Relaxed structures: Cd8S2Se5Te

One point defect at a time was put into Cd8S2Se5Te: Se vacancy (site 2 of 5); Se vacancy (site 5 of 5); Te-on-Se antisite (site 5 of 5). The perfect cell has 32 atoms. Its lattice was held, and the atoms relaxed.

Cd8S2Se5Te (Cm), relaxed in HSE06:
{"group": "Cm", "cell": {"a": 29.266, "b": 4.338, "c": 7.518, "beta": 104.88}, "sites": [["Cd", "2a", 0.0022, 0.5, 0.8272], ["Cd", "2a", 0.0089, 0, 0.352], ["Cd", "2a", 0.1243, 0, 0.8026], ["Cd", "2a", 0.1278, 0.5, 0.2838], ["Cd", "2a", 0.2456, 0.5, 0.078], ["Cd", "2a", 0.2474, 0, 0.5817], ["Cd", "2a", 0.3717, 0, 0.0262], ["Cd", "2a", 0.3721, 0.5, 0.5487], ["S", "2a", 0.0333, 0, 0.7062], ["S", "2a", 0.1546, 0.5, 0.9847], ["Se", "2a", 0.0342, 0.5, 0.1952], ["Se", "2a", 0.1539, 0, 0.4914], ["Se", "2a", 0.2777, 0, 0.945], ["Se", "2a", 0.278, 0.5, 0.4442], ["Se", "2a", 0.4072, 0, 0.7375], ["Te", "2a", 0.4092, 0.5, 0.244]]}

Cd8S2Se5Te (Cm), relaxed in PBEsol:
{"group": "Cm", "cell": {"a": 28.974, "b": 4.292, "c": 7.435, "beta": 104.87}, "sites": [["Cd", "2a", 0.1282, 0.5, 0.9739], ["Cd", "2a", 0.1283, 0, 0.452], ["Cd", "2a", 0.2528, 0.5, 0.4181], ["Cd", "2a", 0.2544, 0, 0.9223], ["Cd", "2a", 0.372, 0, 0.7167], ["Cd", "2a", 0.3758, 0.5, 0.1966], ["Cd", "2a", 0.4907, 0.5, 0.6469], ["Cd", "2a", 0.4979, 0, 0.1735], ["S", "2a", 0.3453, 0, 0.0159], ["S", "2a", 0.4668, 0.5, 0.2929], ["Se", "2a", 0.0928, 0.5, 0.2633], ["Se", "2a", 0.2221, 0.5, 0.0545], ["Se", "2a", 0.2221, 0, 0.556], ["Se", "2a", 0.3464, 0.5, 0.5083], ["Se", "2a", 0.4657, 0, 0.8053], ["Te", "2a", 0.0904, 0, 0.7556]]}

A neutral Se vacancy (site 2 of 5) in Cd8S2Se5Te (Cm), 32-atom cell, relaxed in HSE06:
31
Lattice="0 8.676 0 1.9284 4.338 -7.2661 -14.6328 2.169 0.0044" pbc="T T T"
S -2.648 6.508 -7.145
Cd -5.095 10.847 -7.037
S -2.594 10.844 -7.019
Se -6.345 8.59 -6.876
Se -6.355 13.097 -6.882
Cd 1.565 6.492 -6.037
Cd 1.561 10.86 -5.984
Cd -2.145 4.399 -5.714
Cd -2.127 8.616 -5.716
Se -10.417 8.62 -5.385
Se -10.415 13.065 -5.368
S 0.371 4.351 -5.134
S 0.39 8.662 -5.127
Cd -6.471 4.826 -4.202
Cd -6.451 8.21 -4.194
Cd -9.121 6.509 -4.14
Cd -9.786 10.837 -4.047
Se -3.817 4.404 -3.557
Se -3.788 8.608 -3.542
Se -7.207 10.842 -3.392
Cd 0.578 4.332 -2.561
Cd 0.436 8.681 -2.543
Cd -3.283 2.18 -2.114
Te -11.231 6.507 -2.071
Cd -3.182 6.492 -2.018
Te -11.476 10.847 -1.822
Se -0.663 2.202 -1.474
Se -0.595 6.474 -1.413
Cd -7.007 2.166 -0.75
Cd -10.887 4.422 -0.295
Cd -10.905 8.593 -0.293

A neutral Se vacancy (site 2 of 5) in Cd8S2Se5Te (Cm), 32-atom cell, relaxed in PBEsol:
31
Lattice="0 8.5845 0 1.9073 4.2923 -7.1864 -14.4868 2.1461 0.0005" pbc="T T T"
S -2.63 6.44 -7.062
Cd -5.049 10.733 -6.935
S -2.563 10.729 -6.932
Se -6.294 8.489 -6.81
Se -6.307 12.971 -6.818
Cd 1.55 6.421 -5.967
Cd 1.547 10.747 -5.905
Cd -2.137 4.354 -5.644
Cd -2.114 8.523 -5.645
Se -10.312 8.52 -5.314
Se -10.307 12.938 -5.292
S 0.36 4.307 -5.081
S 0.387 8.57 -5.075
Cd -6.426 4.809 -4.163
Cd -6.403 8.084 -4.153
Cd -8.972 6.443 -4.111
Cd -9.669 10.721 -3.996
Se -3.803 4.361 -3.519
Se -3.771 8.511 -3.502
Se -7.103 10.728 -3.391
Cd 0.582 4.284 -2.534
Cd 0.431 8.59 -2.517
Cd -3.264 2.157 -2.093
Te -11.1 6.44 -2.09
Cd -3.148 6.42 -1.986
Te -11.361 10.735 -1.802
Se -0.664 2.182 -1.459
Se -0.581 6.403 -1.39
Cd -6.935 2.144 -0.768
Cd -10.787 4.395 -0.296
Cd -10.811 8.487 -0.292

A neutral Se vacancy (site 2 of 5) in Cd8S2Se5Te (Cm), 32-atom cell, relaxed in r2SCAN:
31
Lattice="0 8.6643 0 1.9255 4.3321 -7.2545 -14.6122 2.1661 0.0038" pbc="T T T"
S -2.646 6.5 -7.135
Cd -5.094 10.833 -6.98
S -2.589 10.829 -7
Se -6.334 8.568 -6.866
Se -6.347 13.09 -6.873
Cd 1.564 6.481 -6.028
Cd 1.56 10.847 -5.965
Cd -2.151 4.397 -5.7
Cd -2.129 8.601 -5.702
Se -10.402 8.601 -5.375
Se -10.398 13.055 -5.354
S 0.366 4.347 -5.127
S 0.39 8.649 -5.123
Cd -6.479 4.855 -4.192
Cd -6.457 8.16 -4.183
Cd -9.075 6.501 -4.138
Cd -9.761 10.821 -4.046
Se -3.828 4.403 -3.552
Se -3.796 8.591 -3.536
Se -7.177 10.827 -3.416
Cd 0.584 4.325 -2.555
Cd 0.432 8.669 -2.54
Cd -3.287 2.177 -2.118
Te -11.203 6.5 -2.082
Cd -3.176 6.481 -2.007
Te -11.457 10.834 -1.824
Se -0.668 2.201 -1.475
Se -0.591 6.463 -1.406
Cd -6.993 2.163 -0.775
Cd -10.869 4.423 -0.295
Cd -10.891 8.578 -0.292

A neutral Se vacancy (site 5 of 5) in Cd8S2Se5Te (Cm), 32-atom cell, relaxed in HSE06:
31
Lattice="0 8.676 0 1.9284 4.338 -7.2661 -14.6328 2.169 0.0044" pbc="T T T"
S -2.641 6.569 -7.192
S -2.65 10.784 -7.191
Se -6.329 8.674 -6.795
Se -6.209 13.014 -6.501
Cd -1.736 13.013 -6.498
Cd 1.55 6.559 -6.132
Cd 1.522 10.791 -6.145
Cd -2.153 8.678 -5.7
Se -10.529 12.998 -5.351
Se -10.501 8.689 -5.338
S 0.445 4.34 -5.243
S 0.375 8.673 -5.16
Cd -6.119 8.685 -4.14
Cd -9.797 6.484 -3.986
Cd -9.834 10.865 -3.922
Cd -5.6 4.333 -3.717
Se -3.566 8.68 -3.433
Se -7.238 6.466 -3.153
Se -7.256 10.888 -3.14
Cd 0.479 4.351 -2.603
Cd 0.312 8.67 -2.573
Cd -3.428 2.627 -2.269
Cd -3.448 6.037 -2.27
Te -11.458 6.557 -1.738
Te -11.566 10.794 -1.715
Se -0.793 2.241 -1.562
Se -0.823 6.439 -1.566
Cd -7.114 2.109 -0.477
Cd -7.126 6.565 -0.485
Cd -10.84 4.328 -0.187
Cd -10.694 8.687 -0.059

A neutral Se vacancy (site 5 of 5) in Cd8S2Se5Te (Cm), 32-atom cell, relaxed in PBEsol:
31
Lattice="0 8.5845 0 1.9073 4.2923 -7.1864 -14.4868 2.1461 0.0005" pbc="T T T"
S -2.619 6.51 -7.119
S -2.632 10.661 -7.118
Se -6.27 8.581 -6.719
Cd -1.712 12.876 -6.452
Se -6.137 12.876 -6.394
Cd 1.532 6.492 -6.072
Cd 1.495 10.676 -6.092
Cd -2.141 8.586 -5.632
Se -10.398 8.598 -5.282
Se -10.438 12.857 -5.295
S 0.449 4.295 -5.192
S 0.367 8.582 -5.109
Cd -6.045 8.595 -4.089
Cd -9.69 6.412 -3.953
Cd -9.736 10.75 -3.875
Cd -5.508 4.284 -3.65
Se -3.517 8.59 -3.366
Se -7.155 6.388 -3.125
Se -7.179 10.782 -3.108
Cd 0.482 4.307 -2.583
Cd 0.292 8.582 -2.55
Cd -3.411 2.634 -2.259
Cd -3.435 5.944 -2.26
Te -11.335 6.498 -1.723
Te -11.466 10.668 -1.696
Se -0.802 2.226 -1.553
Se -0.836 6.367 -1.563
Cd -7.044 2.08 -0.469
Cd -7.061 6.5 -0.48
Cd -10.733 4.28 -0.195
Cd -10.57 8.597 -0.041

A neutral Se vacancy (site 5 of 5) in Cd8S2Se5Te (Cm), 32-atom cell, relaxed in r2SCAN:
31
Lattice="0 8.6643 0 1.9255 4.3321 -7.2545 -14.6122 2.1661 0.0038" pbc="T T T"
S -2.636 6.57 -7.185
S -2.648 10.761 -7.185
Se -6.317 8.661 -6.779
Se -6.188 12.996 -6.469
Cd -1.725 12.996 -6.522
Cd 1.547 6.552 -6.124
Cd 1.512 10.775 -6.142
Cd -2.16 8.666 -5.68
Se -10.488 8.678 -5.326
Se -10.523 12.978 -5.345
S 0.444 4.334 -5.239
S 0.37 8.661 -5.152
Cd -6.108 8.675 -4.125
Cd -9.777 6.471 -3.987
Cd -9.823 10.852 -3.91
Cd -5.559 4.325 -3.695
Se -3.558 8.67 -3.404
Se -7.222 6.448 -3.152
Se -7.245 10.882 -3.136
Cd 0.485 4.345 -2.604
Cd 0.294 8.66 -2.568
Cd -3.431 2.655 -2.282
Cd -3.453 6 -2.283
Te -11.435 6.552 -1.733
Te -11.562 10.775 -1.707
Se -0.803 2.245 -1.562
Se -0.836 6.425 -1.57
Cd -7.104 2.103 -0.476
Cd -7.119 6.558 -0.487
Cd -10.821 4.321 -0.184
Cd -10.664 8.678 -0.046

A neutral Te-on-Se antisite (site 5 of 5) in Cd8S2Se5Te (Cm), 32-atom cell, relaxed in HSE06:
32
Lattice="0 8.676 0 1.9284 4.338 -7.2661 -14.6328 2.169 0.0044" pbc="T T T"
S -2.63 6.508 -7.143
S -2.626 10.844 -7.145
Se -6.289 8.678 -6.861
Se -6.344 13.012 -6.903
Cd 1.552 6.514 -6.007
Cd 1.57 10.838 -5.997
Cd -2.009 4.337 -5.901
Cd -2.073 8.677 -5.83
Se -10.486 8.679 -5.367
Se -10.47 13.01 -5.345
S 0.437 4.337 -5.138
S 0.402 8.678 -5.133
Cd -6.283 4.342 -4.267
Cd -6.117 8.672 -4.221
Cd -9.864 6.522 -3.976
Cd -9.843 10.829 -3.979
Te -3.583 4.342 -3.584
Se -3.554 8.673 -3.577
Se -7.325 6.532 -3.218
Se -7.309 10.82 -3.217
Cd 0.385 4.335 -2.565
Cd 0.438 8.68 -2.564
Cd -3.172 2.091 -2.004
Cd -3.155 6.585 -1.999
Te -11.537 6.492 -1.772
Te -11.5 10.86 -1.765
Se -0.604 2.155 -1.405
Se -0.587 6.522 -1.399
Cd -7.039 2.162 -0.561
Cd -7.034 6.513 -0.563
Cd -10.804 4.346 -0.186
Cd -10.86 8.668 -0.217

A neutral Te-on-Se antisite (site 5 of 5) in Cd8S2Se5Te (Cm), 32-atom cell, relaxed in PBEsol:
32
Lattice="0 8.5845 0 1.9073 4.2923 -7.1864 -14.4868 2.1461 0.0005" pbc="T T T"
S -2.61 6.441 -7.06
S -2.604 10.728 -7.062
Se -6.228 8.587 -6.79
Se -6.289 12.873 -6.836
Cd 1.541 6.448 -5.938
Cd 1.563 10.723 -5.926
Cd -1.98 4.292 -5.845
Cd -2.048 8.585 -5.773
Se -10.382 8.587 -5.306
Se -10.362 12.873 -5.281
S 0.438 4.291 -5.091
S 0.401 8.587 -5.085
Cd -6.219 4.298 -4.226
Cd -6.05 8.579 -4.177
Cd -9.764 6.455 -3.925
Cd -9.737 10.712 -3.929
Te -3.543 4.297 -3.551
Se -3.51 8.581 -3.544
Se -7.251 6.465 -3.181
Se -7.23 10.705 -3.181
Cd 0.36 4.289 -2.549
Cd 0.424 8.589 -2.545
Cd -3.15 2.069 -1.981
Cd -3.127 6.517 -1.972
Te -11.443 6.419 -1.758
Te -11.398 10.748 -1.75
Se -0.604 2.131 -1.388
Se -0.581 6.454 -1.38
Cd -6.968 2.138 -0.553
Cd -6.96 6.445 -0.556
Cd -10.693 4.302 -0.185
Cd -10.759 8.574 -0.22

A neutral Te-on-Se antisite (site 5 of 5) in Cd8S2Se5Te (Cm), 32-atom cell, relaxed in r2SCAN:
32
Lattice="0 8.6643 0 1.9255 4.3321 -7.2545 -14.6122 2.1661 0.0038" pbc="T T T"
S -2.629 6.5 -7.13
S -2.624 10.829 -7.132
Se -6.276 8.666 -6.851
Se -6.337 12.993 -6.896
Cd 1.553 6.507 -5.992
Cd 1.574 10.822 -5.981
Cd -1.998 4.332 -5.899
Cd -2.069 8.665 -5.827
Se -10.47 8.667 -5.359
Se -10.451 12.992 -5.333
S 0.441 4.33 -5.132
S 0.401 8.666 -5.127
Cd -6.277 4.337 -4.262
Cd -6.103 8.659 -4.214
Cd -9.85 6.515 -3.967
Cd -9.825 10.812 -3.97
Te -3.576 4.337 -3.583
Se -3.542 8.661 -3.575
Se -7.315 6.525 -3.212
Se -7.295 10.803 -3.211
Cd 0.369 4.329 -2.564
Cd 0.427 8.669 -2.562
Cd -3.172 2.088 -2.002
Cd -3.151 6.577 -1.994
Te -11.532 6.481 -1.771
Te -11.491 10.847 -1.764
Se -0.608 2.151 -1.397
Se -0.587 6.514 -1.39
Cd -7.029 2.158 -0.56
Cd -7.023 6.506 -0.563
Cd -10.782 4.341 -0.185
Cd -10.847 8.656 -0.219
